Monoclinic Sn4Pt4S8Te3Se5 from first principles

Sn4Pt4S8Te3Se5 was derived from SnPtS2Se2 (P3m1; itself made from PtSSe by substitution) by replacing 37.5% of the Se by Te in an ordered pattern.

Method
We optimised the atoms and lattice with plane-wave PBE+D3(BJ) in VASP, keeping the symmetry.

Computing times, on virtual CPUs of a shared server
Method | k-points | One run
PBE+D3(BJ) (VASP) | 5×5×3 | 3.3 min on 8 CPUs
One run is the wall time to compute the 24-atom cell from scratch, at fixed geometry with those k-points, plus any analysis of its bands, orbitals and charges, which differs between methods.

The density of states is a broadened average over interpolated bands, and can be 20% or more from the value at the Fermi level itself. The formation energy's elemental references include the S8 molecule.

Structure
data_Sn4Pt4S8Te3Se5
_symmetry_space_group_name_H-M 'Cm'
_symmetry_Int_Tables_number 8
_cell_length_a 13.054
_cell_length_b 7.551
_cell_length_c 10.718
_cell_angle_alpha 90
_cell_angle_beta 90.05
_cell_angle_gamma 90
loop_
_atom_site_label
_atom_site_fract_x
_atom_site_fract_y
_atom_site_fract_z
S1 0.1664 0 0.1152
S2 0.4178 0.2491 0.1051
S3 0.6658 0 0.1046
S4 0.165 0 0.6501
S5 0.4171 0.2519 0.6511
S6 0.6663 0 0.6497
Te1 0.2512 0.2504 0.3389
Se1 0.4977 0 0.3634
Se2 0.9984 0 0.362
Se3 0.2502 0.2489 0.8833
Te2 0.5002 0 0.8657
Se4 0.0008 0 0.8833
Sn1 0.0823 0.2495 0.5101
Sn2 0.3333 0 0.5147
Sn3 0.8341 0 0.5128
Pt1 0.0845 0.2472 0.0003
Pt2 0.332 0 0.001
Pt3 0.8338 0 0.9999

Stability
Its PBE+D3(BJ) energy of mixing from SnPtS2Se2 and SnPtS2Te2 in the P3m1 structure is +18 meV/atom.

Properties
Property | PBE+D3(BJ)
Formation energy (eV/atom) | −0.350
Volume per atom (Å³) | 22.01
Density of states within 0.4 eV of E_F (states/eV per atom) | 0.23

It has no band gap in PBE+D3(BJ).